MgZnLa2Sn2 (Immm)

MgZnLa2Sn2 was modelled from MgLaSn (I4/mmm) by replacing 50% of the Mg by Zn in an ordered pattern.

Structure relaxed by r2SCAN in a DFT program. Relaxed separately: the hybrid HSE06, PBEsol and the machine-learned potential PET-MAD-S 1.6.

Computing times, on virtual CPUs of a shared AMD EPYC server
Method | k-points | One run
r2SCAN | 8×8×8 | 65 s on 1 CPU
PBEsol | 8×8×8 | 51 s on 1 CPU
r2SCAN+SOC | 8×8×8 | 1.7 min on 2 CPUs
HSE06 | 7×7×7 | 50 s on 6 CPUs
PET-MAD-S 1.6 | n/a | under 1 s on 1 CPU
One run is the wall time to compute the 6-atom cell from scratch, at fixed geometry with those k-points, plus any analysis of its bands, orbitals and charges, which differs between methods.

HSE06 tends to make a metal's bands too wide and its moments too large, so a GGA is often nearer to measurement. The density of states is a broadened average over interpolated bands, and can be 20% or more from the value at the Fermi level itself.

{"space_group": "Immm (No. 71)", "abc_angstrom": [4.518, 4.542, 16.172], "angles": [90, 90, 90], "sites": [["Zn", "2d", 0, 0.5, 0], ["Mg", "2b", 0.5, 0, 0], ["Sn", "4i", 0, 0, 0.3722], ["La", "4i", 0, 0, 0.1611]]}

Property | Method and value
Formation energy (eV/atom) | r2SCAN gives −0.639, HSE06 gives −0.675, PBEsol gives −0.589, PET-MAD-S 1.6 gives −0.631
Volume per atom (Å³) | r2SCAN gives 27.65, HSE06 gives 27.59, PBEsol gives 26.55, PET-MAD-S 1.6 gives 27.60
Bulk modulus (GPa) | r2SCAN gives 55, HSE06 gives 56, PBEsol gives 58, PET-MAD-S 1.6 gives 49
Density of states at E_F (states/eV per atom) | r2SCAN gives 0.46, HSE06 gives 0.38, PBEsol gives 0.52
Shear modulus (GPa) | r2SCAN gives 34, HSE06 gives 37, PBEsol gives 34, PET-MAD-S 1.6 gives 25
Debye temperature from elasticity (K) | r2SCAN gives 259, HSE06 gives 269, PBEsol gives 258, PET-MAD-S 1.6 gives 222

It has no band gap in r2SCAN, and the states at the Fermi level are mainly La d and Sn p. It has none in HSE06 either.

At 0 K, PBEsol finds no imaginary vibration at the zone centre, though PET-MAD-S 1.6 finds it unstable, with imaginary vibration at the zone centre (down to 49i cm⁻¹).